Relaxed structures: Ga3PO7

In Ga3PO7, one O atom in 21 (1-fold site) was replaced by N, F or Cl. All runs used one cell of 33 atoms, in which the atoms and the lattice relaxed.

N substituting for O (1-fold site) in Ga3PO7 (R3m), 1 in 21, spin-polarized, relaxed in PBEsol (Quantum ESPRESSO):
{"group": "P3m1", "cell": {"a": 7.935, "c": 6.779}, "sites": [["Ga", "3d", 0.0736, 0.5368, 0.9523], ["Ga", "3d", 0.128, 0.2559, 0.2843], ["Ga", "3d", 0.409, 0.2045, 0.6203], ["N", "1a", 0, 0, 0.1179], ["O", "1b", "1/3", "2/3", 0.7739], ["O", "1c", "2/3", "1/3", 0.4442], ["O", "3d", 0.2077, 0.4154, 0.0569], ["O", "3d", 0.2143, 0.1071, 0.8155], ["O", "3d", 0.226, 0.4521, 0.4801], ["O", "3d", 0.2548, 0.1274, 0.3963], ["O", "3d", 0.5405, 0.081, 0.7259], ["O", "3d", 0.5595, 0.1189, 0.1506], ["P", "1a", 0, 0, 0.8762], ["P", "1b", "1/3", "2/3", 0.5384], ["P", "1c", "2/3", "1/3", 0.2089]]}

F substituting for O (1-fold site) in Ga3PO7 (R3m), 1 in 21, relaxed in PBEsol (Quantum ESPRESSO):
{"group": "P3m1", "cell": {"a": 7.99, "c": 6.856}, "sites": [["F", "1a", 0, 0, 0.0842], ["Ga", "3d", 0.0719, 0.536, 0.9552], ["Ga", "3d", 0.1366, 0.2731, 0.298], ["Ga", "3d", 0.4118, 0.2059, 0.6132], ["O", "1b", "1/3", "2/3", 0.7871], ["O", "1c", "2/3", "1/3", 0.4412], ["O", "3d", 0.2057, 0.4114, 0.0617], ["O", "3d", 0.2139, 0.107, 0.8058], ["O", "3d", 0.2269, 0.4538, 0.4978], ["O", "3d", 0.2491, 0.1245, 0.3864], ["O", "3d", 0.5408, 0.0816, 0.7253], ["O", "3d", 0.5599, 0.1198, 0.1516], ["P", "1a", 0, 0, 0.8442], ["P", "1b", "1/3", "2/3", 0.5562], ["P", "1c", "2/3", "1/3", 0.2071]]}

Cl substituting for O (1-fold site) in Ga3PO7 (R3m), 1 in 21, relaxed in PBEsol (Quantum ESPRESSO):
{"group": "P3", "cell": {"a": 7.968, "c": 7.031}, "sites": [["Cl", "1c", "2/3", "1/3", 0.9158], ["Ga", "3d", 0.2008, 0.7954, 0.0351], ["Ga", "3d", 0.2512, 0.1042, 0.382], ["Ga", "3d", 0.5207, 0.0542, 0.69], ["O", "1a", 0, 0, 0.5541], ["O", "1b", "1/3", "2/3", 0.2165], ["O", "3d", 0.0853, 0.543, 0.9249], ["O", "3d", 0.0928, 0.213, 0.8418], ["O", "3d", 0.1001, 0.853, 0.2589], ["O", "3d", 0.1327, 0.5094, 0.5089], ["O", "3d", 0.4132, 0.2154, 0.6044], ["O", "3d", 0.4776, 0.1491, 0.2427], ["P", "1a", 0, 0, 0.7854], ["P", "1b", "1/3", "2/3", 0.4416], ["P", "1c", "2/3", "1/3", 0.2086]]}
